Relaxed structures: BaTi2As2O

One point defect at a time was put into BaTi2As2O: O vacancy; As-on-Ti antisite; Ti interstitial. The perfect cell has 24 atoms. Its lattice was held, and the atoms relaxed.

A neutral O vacancy in BaTi2As2O (P4/mmm), 24-atom cell, relaxed in PBEsol (Quantum ESPRESSO):
{"group": "I4/mmm", "cell": {"a": 8.012, "c": 14.47}, "sites": [["As", "16m", 0.2454, 0.2454, 0.1208], ["Ba", "4d", 0, 0.5, 0.25], ["Ba", "4e", 0, 0, 0.2455], ["O", "2b", 0, 0, 0.5], ["O", "4c", 0, 0.5, 0], ["Ti", "8i", 0, 0.2538, 0], ["Ti", "8j", 0, 0.2496, 0.5]]}

A neutral As-on-Ti antisite in BaTi2As2O (P4/mmm), 24-atom cell, relaxed in PBEsol (Quantum ESPRESSO):
{"group": "Immm", "cell": {"a": 8.012, "b": 8.012, "c": 14.47}, "sites": [["As", "2b", 0, 0.5, 0.5], ["As", "8m", 0.2424, 0, 0.1233], ["As", "8m", 0.2485, 0.5, 0.1227], ["Ba", "8l", 0, 0.2529, 0.2524], ["O", "4g", 0, 0.25, 0], ["O", "4h", 0, 0.2419, 0.5], ["Ti", "2a", 0, 0, 0], ["Ti", "2c", 0, 0, 0.5], ["Ti", "2d", 0, 0.5, 0], ["Ti", "8n", 0.2462, 0.2551, 0]]}

A neutral Ti interstitial in BaTi2As2O (P4/mmm), 24-atom cell, relaxed in PBEsol (Quantum ESPRESSO):
{"group": "I4mm", "cell": {"a": 8.012, "c": 14.47}, "sites": [["As", "8c", 0.2351, 0.2351, 0.123], ["As", "8c", 0.2441, 0.2441, 0.8667], ["Ba", "2a", 0, 0, 0.4924], ["Ba", "2a", 0, 0, 0.9517], ["Ba", "4b", 0, 0.5, 0.4964], ["O", "2a", 0, 0, 0.2778], ["O", "2a", 0, 0, 0.7226], ["O", "4b", 0, 0.5, 0.2507], ["Ti", "2a", 0, 0, 0.1338], ["Ti", "8d", 0, 0.2507, 0.7367], ["Ti", "8d", 0, 0.2547, 0.2556]]}
